Relaxed structures: CrSbSe

One point defect at a time was put into CrSbSe: Se-on-Cr antisite; Sb-on-Se antisite; Sb vacancy. The perfect cell has 24 atoms. Its lattice was held, and the atoms relaxed.

CrSbSe (P213), spin-polarized, relaxed in PBEsol:
{"group": "P2_13", "cell": {"a": 6.283}, "sites": [["Cr", "4a", 0.2346, 0.7346, 0.7654], ["Sb", "4a", 0.1245, 0.8755, 0.3755], ["Se", "4a", 0.1314, 0.3686, 0.6314]]}

A neutral Se-on-Cr antisite in CrSbSe (P213), 24-atom cell, spin-polarized, relaxed in r2SCAN:
{"group": "R3", "cell": {"a": 9.055, "c": 22.18}, "sites": [["Cr", "3a", 0, 0, 0.3661], ["Cr", "9b", 0.1574, 0.8129, 0.7118], ["Cr", "9b", 0.1629, 0.8193, 0.2065], ["Sb", "3a", 0, 0, 0.1848], ["Sb", "3a", 0, 0, 0.6868], ["Sb", "9b", 0.0051, 0.2673, 0.9433], ["Sb", "9b", 0.0082, 0.2527, 0.4364], ["Se", "3a", 0, 0, 0.0661], ["Se", "3a", 0, 0, 0.5665], ["Se", "3a", 0, 0, 0.8885], ["Se", "9b", 0.067, 0.6759, 0.4736], ["Se", "9b", 0.0834, 0.6746, 0.9754]]}

A neutral Se-on-Cr antisite in CrSbSe (P213), 24-atom cell, spin-polarized, relaxed in PBEsol:
{"group": "R3", "cell": {"a": 8.886, "c": 21.767}, "sites": [["Cr", "3a", 0, 0, 0.3645], ["Cr", "9b", 0.1557, 0.8107, 0.7114], ["Cr", "9b", 0.162, 0.8165, 0.2084], ["Sb", "3a", 0, 0, 0.1868], ["Sb", "3a", 0, 0, 0.6893], ["Sb", "9b", 0.0023, 0.2502, 0.4366], ["Sb", "9b", 0.0665, 0.3978, 0.6096], ["Se", "3a", 0, 0, 0.0642], ["Se", "3a", 0, 0, 0.5638], ["Se", "3a", 0, 0, 0.884], ["Se", "9b", 0.0618, 0.6712, 0.474], ["Se", "9b", 0.0811, 0.67, 0.9758]]}

A neutral Sb-on-Se antisite in CrSbSe (P213), 24-atom cell, spin-polarized, relaxed in r2SCAN:
{"group": "R3", "cell": {"a": 9.055, "c": 22.18}, "sites": [["Cr", "3a", 0, 0, 0.3684], ["Cr", "3a", 0, 0, 0.8689], ["Cr", "9b", 0.002, 0.5157, 0.8765], ["Cr", "9b", 0.1565, 0.8153, 0.7109], ["Sb", "3a", 0, 0, 0.1831], ["Sb", "3a", 0, 0, 0.5654], ["Sb", "3a", 0, 0, 0.6899], ["Sb", "9b", 0.0026, 0.2543, 0.9379], ["Sb", "9b", 0.0047, 0.2515, 0.4386], ["Se", "3a", 0, 0, 0.0649], ["Se", "9b", 0.0881, 0.6776, 0.4782], ["Se", "9b", 0.0907, 0.6789, 0.9776]]}

A neutral Sb-on-Se antisite in CrSbSe (P213), 24-atom cell, spin-polarized, relaxed in PBEsol:
{"group": "R3", "cell": {"a": 8.886, "c": 21.767}, "sites": [["Cr", "3a", 0, 0, 0.3678], ["Cr", "3a", 0, 0, 0.8677], ["Cr", "9b", 0.0021, 0.5192, 0.8772], ["Cr", "9b", 0.1542, 0.8114, 0.7113], ["Sb", "3a", 0, 0, 0.1842], ["Sb", "3a", 0, 0, 0.5639], ["Sb", "3a", 0, 0, 0.6915], ["Sb", "9b", 0.0811, 0.4119, 0.6039], ["Sb", "9b", 0.0837, 0.4158, 0.1048], ["Se", "3a", 0, 0, 0.0628], ["Se", "9b", 0.0874, 0.6749, 0.4787], ["Se", "9b", 0.0893, 0.6755, 0.9783]]}

A neutral Sb vacancy in CrSbSe (P213), 24-atom cell, spin-polarized, relaxed in r2SCAN:
{"group": "R3", "cell": {"a": 9.055, "c": 22.18}, "sites": [["Cr", "3a", 0, 0, 0.3673], ["Cr", "3a", 0, 0, 0.8674], ["Cr", "9b", 0.1612, 0.8119, 0.2107], ["Cr", "9b", 0.1634, 0.8128, 0.7104], ["Sb", "3a", 0, 0, 0.1871], ["Sb", "9b", 0.003, 0.2485, 0.4378], ["Sb", "9b", 0.0058, 0.2519, 0.9371], ["Se", "3a", 0, 0, 0.0668], ["Se", "3a", 0, 0, 0.5768], ["Se", "9b", 0.0866, 0.6759, 0.9774], ["Se", "9b", 0.0925, 0.6794, 0.4756]]}

A neutral Sb vacancy in CrSbSe (P213), 24-atom cell, spin-polarized, relaxed in PBEsol:
{"group": "R3", "cell": {"a": 8.886, "c": 21.767}, "sites": [["Cr", "3a", 0, 0, 0.3659], ["Cr", "3a", 0, 0, 0.8662], ["Cr", "9b", 0.1581, 0.8077, 0.2111], ["Cr", "9b", 0.1615, 0.8117, 0.7106], ["Sb", "3a", 0, 0, 0.1886], ["Sb", "9b", 0.0016, 0.25, 0.9362], ["Sb", "9b", 0.0883, 0.4196, 0.1042], ["Se", "3a", 0, 0, 0.0652], ["Se", "3a", 0, 0, 0.5766], ["Se", "9b", 0.0849, 0.6722, 0.978], ["Se", "9b", 0.0903, 0.6756, 0.4764]]}
